Relaxed structures: Sr3NBi

Superlattices of Sr3NBi and Pb3NBi were built with (0001) interfaces. Each has n planes of Sr and then n of Pb, and n was varied. Indices refer to the conventional cell of the ordered crystal (P63/mmc). Each stands free: its atoms and lattice relaxed, so the two kinds of layer share one in-plane lattice. The two pure crystals are given unstrained, in the same structure.

Sr3NBi (P63/mmc), relaxed in r2SCAN (VASP):
{"group": "P6_3/mmc", "cell": {"a": 7.335, "c": 6.385}, "sites": [["Bi", "2d", "1/3", "2/3", 0.75], ["N", "2a", 0, 0, 0], ["Sr", "6h", 0.1539, 0.3079, 0.25]]}

Sr3NBi (P63/mmc), relaxed in PBEsol (VASP):
{"group": "P6_3/mmc", "cell": {"a": 7.251, "c": 6.316}, "sites": [["Bi", "2d", "1/3", "2/3", 0.75], ["N", "2a", 0, 0, 0], ["Sr", "6h", 0.1548, 0.3095, 0.25]]}

Sr3NBi (P63/mmc), relaxed in r2SCAN+rVV10 (VASP):
{"group": "P6_3/mmc", "cell": {"a": 7.292, "c": 6.354}, "sites": [["Bi", "2d", "1/3", "2/3", 0.75], ["N", "2a", 0, 0, 0], ["Sr", "6h", 0.1547, 0.3094, 0.25]]}

Sr3NBi (P63/mmc), relaxed in LDA (SIESTA):
{"group": "P6_3/mmc", "cell": {"a": 7.143, "c": 6.229}, "sites": [["Bi", "2d", "1/3", "2/3", 0.75], ["N", "2a", 0, 0, 0], ["Sr", "6h", 0.1559, 0.3118, 0.25]]}

Sr3Pb3N2Bi2 (P-6m2), 1 + 1 superlattice, relaxed in PBEsol (VASP):
{"group": "P-6m2", "cell": {"a": 7.116, "c": 6.114}, "sites": [["Bi", "1c", "1/3", "2/3", 0], ["Bi", "1f", "2/3", "1/3", 0.5], ["N", "2g", 0, 0, 0.246], ["Pb", "3j", 0.3153, 0.1577, 0], ["Sr", "3k", 0.1584, 0.3168, 0.5]]}

Sr3Pb3N2Bi2 (P-6m2), 1 + 1 superlattice, relaxed in r2SCAN+rVV10 (VASP):
{"group": "P-6m2", "cell": {"a": 7.153, "c": 6.187}, "sites": [["Bi", "1c", "1/3", "2/3", 0], ["Bi", "1f", "2/3", "1/3", 0.5], ["N", "2g", 0, 0, 0.2444], ["Pb", "3j", 0.3132, 0.1566, 0], ["Sr", "3k", 0.1583, 0.3166, 0.5]]}

Sr3Pb3N2Bi2 (P-6m2), 1 + 1 superlattice, relaxed in LDA (SIESTA):
{"group": "P-6m2", "cell": {"a": 7.069, "c": 6.055}, "sites": [["Bi", "1c", "1/3", "2/3", 0], ["Bi", "1f", "2/3", "1/3", 0.5], ["N", "2g", 0, 0, 0.2485], ["Pb", "3j", 0.3193, 0.1596, 0], ["Sr", "3k", 0.1589, 0.3177, 0.5]]}

Sr3Pb3N2Bi2 (P-3m1), 2 + 2 superlattice, relaxed in PBEsol (VASP):
{"group": "P-3m1", "cell": {"a": 7.072, "c": 12.462}, "sites": [["Bi", "2d", "1/3", "2/3", 0.112], ["Bi", "2d", "1/3", "2/3", 0.6342], ["N", "1a", 0, 0, 0], ["N", "1b", 0, 0, 0.5], ["N", "2c", 0, 0, 0.2578], ["Pb", "6i", 0.1577, 0.3155, 0.3753], ["Sr", "6i", 0.1583, 0.3166, 0.8732]]}

Sr3Pb3N2Bi2 (P-3m1), 2 + 2 superlattice, relaxed in LDA (SIESTA):
{"group": "P-3m1", "cell": {"a": 7.017, "c": 12.368}, "sites": [["Bi", "2d", "1/3", "2/3", 0.1115], ["Bi", "2d", "1/3", "2/3", 0.6363], ["N", "1a", 0, 0, 0], ["N", "1b", 0, 0, 0.5], ["N", "2c", 0, 0, 0.2555], ["Pb", "6i", 0.1601, 0.3202, 0.3749], ["Sr", "6i", 0.1585, 0.3171, 0.8735]]}

Pb3NBi (P63/mmc), relaxed in PBEsol (VASP):
{"group": "P6_3/mmc", "cell": {"a": 6.899, "c": 6.115}, "sites": [["Bi", "2d", "1/3", "2/3", 0.75], ["N", "2a", 0, 0, 0], ["Pb", "6h", 0.163, 0.326, 0.25]]}

Pb3NBi (P63/mmc), relaxed in LDA (SIESTA):
{"group": "P6_3/mmc", "cell": {"a": 6.886, "c": 6.122}, "sites": [["Bi", "2d", "1/3", "2/3", 0.75], ["N", "2a", 0, 0, 0], ["Pb", "6h", 0.1639, 0.3278, 0.25]]}
